Relaxed structures: Bi2O2Se

In Bi2O2Se, one Bi atom in 18 was replaced by As or Sb. All runs used one cell of 45 atoms, in which the atoms and the lattice relaxed.

Bi2O2Se (I4/mmm), relaxed in HISS:
{"group": "I4/mmm", "cell": {"a": 3.858, "c": 12.196}, "sites": [["Bi", "4e", 0, 0, 0.352], ["O", "4d", 0, 0.5, 0.25], ["Se", "2a", 0, 0, 0]]}

As substituting for Bi in Bi2O2Se (I4/mmm), 1 in 18, relaxed in HSE06:
{"group": "I4mm", "cell": {"a": 11.584, "c": 12.407}, "sites": [["As", "2a", 0, 0, 0.354], ["Bi", "2a", 0, 0, 0.0514], ["Bi", "8c", 0.1608, 0.1608, 0.8154], ["Bi", "8c", 0.1706, 0.1706, 0.5175], ["Bi", "8d", 0, 0.3309, 0.0175], ["Bi", "8d", 0, 0.3356, 0.3127], ["O", "4b", 0, 0.5, 0.4071], ["O", "8d", 0, 0.1529, 0.417], ["O", "8d", 0, 0.1719, 0.9152], ["O", "16e", 0.161, 0.3293, 0.4167], ["Se", "2a", 0, 0, 0.6889], ["Se", "8c", 0.1665, 0.1665, 0.1476], ["Se", "8d", 0, 0.3343, 0.6715]]}

As substituting for Bi in Bi2O2Se (I4/mmm), 1 in 18, relaxed in PBEsol:
{"group": "I4mm", "cell": {"a": 11.564, "c": 12.185}, "sites": [["As", "2a", 0, 0, 0.3478], ["Bi", "2a", 0, 0, 0.0407], ["Bi", "8c", 0.1637, 0.1637, 0.8147], ["Bi", "8c", 0.1696, 0.1696, 0.5232], ["Bi", "8d", 0, 0.33, 0.3098], ["Bi", "8d", 0, 0.3349, 0.0191], ["O", "4b", 0, 0.5, 0.4087], ["O", "8d", 0, 0.155, 0.4142], ["O", "8d", 0, 0.1685, 0.9183], ["O", "16e", 0.163, 0.3304, 0.4161], ["Se", "2a", 0, 0, 0.678], ["Se", "8c", 0.1686, 0.1686, 0.1555], ["Se", "8d", 0, 0.3328, 0.6668]]}

As substituting for Bi in Bi2O2Se (I4/mmm), 1 in 18, relaxed in r2SCAN:
{"group": "I4mm", "cell": {"a": 11.627, "c": 12.412}, "sites": [["As", "2a", 0, 0, 0.3527], ["Bi", "2a", 0, 0, 0.0483], ["Bi", "8c", 0.1613, 0.1613, 0.8155], ["Bi", "8c", 0.1706, 0.1706, 0.5186], ["Bi", "8d", 0, 0.332, 0.0177], ["Bi", "8d", 0, 0.334, 0.3125], ["O", "4b", 0, 0.5, 0.4076], ["O", "8d", 0, 0.1535, 0.4162], ["O", "8d", 0, 0.171, 0.9161], ["O", "16e", 0.1615, 0.3296, 0.4166], ["Se", "2a", 0, 0, 0.6875], ["Se", "8c", 0.167, 0.167, 0.149], ["Se", "8d", 0, 0.3338, 0.6703]]}

As substituting for Bi in Bi2O2Se (I4/mmm), 1 in 18, relaxed in HISS:
{"group": "I4mm", "cell": {"a": 11.538, "c": 12.39}, "sites": [["As", "2a", 0, 0, 0.3549], ["Bi", "2a", 0, 0, 0.057], ["Bi", "8c", 0.1602, 0.1602, 0.8154], ["Bi", "8c", 0.1704, 0.1704, 0.5157], ["Bi", "8d", 0, 0.3301, 0.0167], ["Bi", "8d", 0, 0.3371, 0.3125], ["O", "4b", 0, 0.5, 0.4063], ["O", "8d", 0, 0.1518, 0.4176], ["O", "8d", 0, 0.1739, 0.9137], ["O", "16e", 0.16, 0.3287, 0.4172], ["Se", "2a", 0, 0, 0.6913], ["Se", "8c", 0.1657, 0.1657, 0.1468], ["Se", "8d", 0, 0.3349, 0.6731]]}

Sb substituting for Bi in Bi2O2Se (I4/mmm), 1 in 18, relaxed in HSE06:
{"group": "I4mm", "cell": {"a": 11.618, "c": 12.346}, "sites": [["Bi", "2a", 0, 0, 0.0392], ["Bi", "8c", 0.1617, 0.1617, 0.8152], ["Bi", "8c", 0.1718, 0.1718, 0.5188], ["Bi", "8d", 0, 0.3309, 0.0198], ["Bi", "8d", 0, 0.3353, 0.3159], ["O", "4b", 0, 0.5, 0.4114], ["O", "8d", 0, 0.1603, 0.4151], ["O", "8d", 0, 0.1692, 0.9169], ["O", "16e", 0.1633, 0.3317, 0.4169], ["Sb", "2a", 0, 0, 0.3365], ["Se", "2a", 0, 0, 0.6858], ["Se", "8c", 0.168, 0.168, 0.1494], ["Se", "8d", 0, 0.3321, 0.6691]]}

Sb substituting for Bi in Bi2O2Se (I4/mmm), 1 in 18, relaxed in r2SCAN:
{"group": "I4mm", "cell": {"a": 11.662, "c": 12.371}, "sites": [["Bi", "2a", 0, 0, 0.0373], ["Bi", "8c", 0.1619, 0.1619, 0.8152], ["Bi", "8c", 0.1717, 0.1717, 0.5199], ["Bi", "8d", 0, 0.3315, 0.0197], ["Bi", "8d", 0, 0.3343, 0.3156], ["O", "4b", 0, 0.5, 0.4115], ["O", "8d", 0, 0.1605, 0.4151], ["O", "8d", 0, 0.1686, 0.9173], ["O", "16e", 0.1637, 0.3316, 0.4166], ["Sb", "2a", 0, 0, 0.3362], ["Se", "2a", 0, 0, 0.6845], ["Se", "8c", 0.1685, 0.1685, 0.1504], ["Se", "8d", 0, 0.3322, 0.6683]]}

Sb substituting for Bi in Bi2O2Se (I4/mmm), 1 in 18, relaxed in HISS:
{"group": "I4mm", "cell": {"a": 11.566, "c": 12.33}, "sites": [["Bi", "2a", 0, 0, 0.045], ["Bi", "8c", 0.1605, 0.1605, 0.8154], ["Bi", "8c", 0.1717, 0.1717, 0.5175], ["Bi", "8d", 0, 0.3299, 0.019], ["Bi", "8d", 0, 0.3363, 0.3161], ["O", "4b", 0, 0.5, 0.4097], ["O", "8d", 0, 0.1593, 0.4154], ["O", "8d", 0, 0.1707, 0.9159], ["O", "16e", 0.1623, 0.3306, 0.4174], ["Sb", "2a", 0, 0, 0.338], ["Se", "2a", 0, 0, 0.6888], ["Se", "8c", 0.1672, 0.1672, 0.1475], ["Se", "8d", 0, 0.3327, 0.6708]]}
